Monoclinic Tb2Cu9Mn3P7 from first principles

The starting structure is Crystallography Open Database 4333631.

VASP relaxed the atoms and the lattice in PBE, with PBE PAW potentials (P, Mn_pv, Cu, Tb_3), a 520 eV cutoff, Gaussian smearing of 0.1 eV and 3×3×7 k-points along the computed cell's own vectors. The spins are collinear and spin–orbit coupling is left out, so no moment has an orbital part. An atom's moment is the part within a sphere round it, so the atoms' moments needn't add up to the cell's. In a test, such moments on V to Ni lay typically 0.2 to 0.4 μB from measured ordered moments. In a test, a search of spin orders like the one below ended with antiparallel spins for three in four known antiferromagnets, and with parallel ones for seven in eight ferromagnets.

Computing times, on virtual CPUs of a shared server
Method | k-points | Work | Runs | Total CPU time
PBE (VASP) | 3×3×7 | 1 cell of 21 atoms, relaxed | 11 | 6.9 h
A total includes any relaxation, mostly from another method's geometry, and further runs for band edges, spin states, other properties or references, whose cells and meshes can differ.

The relaxed crystal lies within 0.1 Å of the higher symmetry P-6. In a test of crystals so near a higher symmetry, about one in twenty had stopped over 1 meV per atom short of its minimum. The 4f electrons of Tb are frozen in the core, as in Tb³⁺, so no computed moment includes theirs. By Hund's rules the free ion has 9 μB, from spin and orbit together, and a crystal's field can lower that. The PBE formation energy is against the pure elements, each relaxed by the same method, and has no fitted corrections. In a test on known compounds, such values lay typically 0.05 eV per atom from measured enthalpies, and over 0.18 in one case of ten. It doesn't show whether the crystal is stable against other compounds.

Net spin moment of the 21-atom cell, without the 4f electrons of Tb: PBE gives 4.37 μB
Formation energy: PBE gives −0.453 eV/atom
Volume: PBE gives 14.18 Å³ per atom

In PBE the state given has antiparallel spins that don't cancel, and no gap or one of under 0.1 eV. Its spins started with sizes of 4 μB on Mn. The crystal was first relaxed from a start with parallel spins, and one other pattern of signs was then tried at that geometry. That lay 132 meV per atom of Mn below the first state, so it was relaxed in its turn and is the one given. The first had parallel spins, with a net moment of 10.51 μB for this cell. An order that wasn't tried may lie lower. The relaxation kept the symmetry of the atoms and their starting spins. Any distortions of under 0.02 Å were then averaged out. The crystal started in the space group P-6 and ended in Pm. That change may belong to this one state at 0 K, and need not be seen in a sample.

The crystal is monoclinic, Pm (No. 6), with a = 9.525 Å, b = 3.782 Å, c = 9.539 Å, β = 119.9°. These and the sites are of the conventional cell, and the computed one has 21 atoms.

Element | Site | Position | Spin moment in PBE, without the 4f electrons of Tb (μB)
P | 1a | 0.3781, 0, 0.9154 | 0.03
P | 1a | 0.0828, 0, 0.4614 | 0.03
P | 1a | 0.5375, 0, 0.6212 | −0.01
P | 1b | 0.2531, 1/2, 0.2084 | 0.03
P | 1b | 0.7911, 1/2, 0.0430 | 0.01
P | 1b | 0.9560, 1/2, 0.7487 | −0.01
P | 1a | 0.6663, 0, 0.3341 | 0.02
Mn | 1b | 0.5796, 1/2, 0.1187 | 3.61
Mn | 1b | 0.8844, 1/2, 0.4670 | 3.57
Mn | 1b | 0.5400, 1/2, 0.4169 | −3.44
Cu | 1a | 0.6198, 0, 0.9066 | 0.03
Cu | 1a | 0.0945, 0, 0.7138 | 0.03
Cu | 1a | 0.2874, 0, 0.3805 | 0.01
Cu | 1a | 0.3855, 0, 0.1669 | 0.02
Cu | 1a | 0.8319, 0, 0.2191 | 0.04
Cu | 1a | 0.7810, 0, 0.6147 | 0.01
Cu | 1b | 0.2391, 1/2, 0.9441 | 0.03
Cu | 1b | 0.0545, 1/2, 0.2937 | 0.03
Cu | 1b | 0.7045, 1/2, 0.7596 | 0.00
Tb | 1a | 0.0000, 0, 0.0005 | 0.03
Tb | 1b | 0.3328, 1/2, 0.6657 | 0.02